Trigonal CoAgBi6 from first principles

CoAgBi6 was derived from CoCuSn6 (R-3) by replacing Cu by Ag, then replacing Sn by Bi.

We optimised the atoms and lattice with plane-wave PBEsol, keeping the symmetry. For comparison we relaxed it with the hybrid HSE06, the hybrid HISS+SOC and the machine-learned potential PET-OMat-S.

Computing times, on virtual CPUs of a shared AMD EPYC server
Method | k-points | One run
PBEsol | 7×7×7 | 81 s on 1 CPU
r2SCAN | 7×7×7 | 57 s on 1 CPU
HSE06 | 6×6×6 | 53 s on 8 CPUs
HISS+SOC | 6×6×6 | 11 min on 16 CPUs
PET-OMat-S | n/a | under 1 s on 1 CPU
One run is the wall time to compute the 8-atom cell from scratch, at fixed geometry with those k-points, plus any analysis of its bands, orbitals and charges, which differs between methods.

The properties listed below are for a state with no moment on Co. HSE06 tends to make a metal's bands too wide and its moments too large, so a GGA is often nearer to measurement. HISS+SOC tends to make a metal's bands too wide and its moments too large, so a GGA is often nearer to measurement. HISS is a doubly range-separated hybrid on PBE, with exact exchange only at middle range. The density of states is a broadened average over interpolated bands, and can be 20% or more from the value at the Fermi level itself.

The crystal is trigonal (R-3). Its primitive cell in POSCAR format:
CoAgBi6
1.0
3.3315 1.9234 5.5747
-3.3315 1.9234 5.5747
0 -3.8469 5.5747
Co Ag Bi
1 1 6
Direct
0 0 0
0.5 0.5 0.5
0.5646 0.9748 0.2083
0.4354 0.0252 0.7917
0.9748 0.2083 0.5646
0.0252 0.7917 0.4354
0.2083 0.5646 0.9748
0.7917 0.4354 0.0252

Formation energy (eV/atom): PBEsol gives 0.115, HSE06 gives 0.225, PET-OMat-S gives 0.155
Volume per atom (Å³): PBEsol gives 26.79, HSE06 gives 27.37, HISS+SOC gives 28.34, PET-OMat-S gives 28.41
Bulk modulus (GPa): PET-OMat-S gives 52
Density of states at E_F (states/eV per atom): PBEsol gives 0.69, HSE06 gives 0.49, HISS+SOC gives 0.49
Highest phonon at Γ (cm⁻¹): PBEsol gives 196, HSE06 gives 193, PET-OMat-S gives 186

It has no band gap in PBEsol, and the states at the Fermi level are mainly Bi p and Co d. It has none in HSE06 or HISS+SOC either.

At 0 K, PBEsol finds almost no stiffness against one strain. In PBEsol it is unstable against its elements.